Orthorhombic Ga2Al2P3Sb from first principles

This crystal was modelled from Ga2Al2As3Sb (Cmm2; itself made from AlAs by substitution) by replacing As by P.

How was it computed?
Structure relaxed by HSE06 in our DFT code. Relaxed separately: r2SCAN (our DFT code) and r2SCAN+SOC (our DFT code).

Computing times, on virtual CPUs of a shared AMD EPYC server
Method | k-points | One run
HSE06 (our DFT code) | 5×5×5 | 80 s on 2 CPUs
r2SCAN (our DFT code) | 5×5×5 | 49 s on 1 CPU
r2SCAN+SOC (our DFT code) | 5×5×5 | 74 s on 1 CPU
HISS (our DFT code) | 3×3×3 | 56 s on 1 CPU
One run is the wall time to compute the 8-atom cell from scratch, at fixed geometry with those k-points, plus any analysis of its bands, orbitals and charges, which differs between methods. Semilocal runs correct the energies, forces and stresses of HISS (our DFT code) for a coarse k-mesh, and a single run's time leaves them out.

The formation energy's elemental references include orthorhombic P.

What does the calculation predict?
Property | HSE06 | r2SCAN | r2SCAN+SOC
Band gap (eV) | 1.19 | 0.87 | 0.77
Formation energy (eV/atom) | −0.472 | −0.473 | −0.473
Volume per atom (Å³) | 22.44 | 22.40 | 22.40
Harmonic-mean electron mass (m_e) | n/a | 0.217 | 0.217

In HSE06 the gap is direct. LDA in the program VASP disagrees on the band gap, giving 0.41 eV. PBEsol in our DFT code disagrees on the formation energy, giving −0.340 eV/atom.

What is known of its stability?
At 0 K, HSE06 finds no imaginary vibration at the zone centre.

Where are the atoms?
The crystal is orthorhombic (Cmm2). Its primitive cell in extended XYZ format, in Å:
8
Lattice="3.992 0 3.9882 -3.992 0 3.9882 0 -5.6368 0" pbc="T T T"
Al 1.88 -5.563 3.988
Al -1.88 -5.563 3.988
Ga 0 -2.888 5.897
Ga 0 -2.888 2.079
P -1.996 -4.235 1.994
P 0 -1.42 3.988
P 1.996 -4.235 1.994
Sb 0 -1.393 0

Al has 3 P at 2.40 and 1 Sb at 2.57 Å; Ga has 3 P at 2.41 and 1 Sb at 2.56 Å.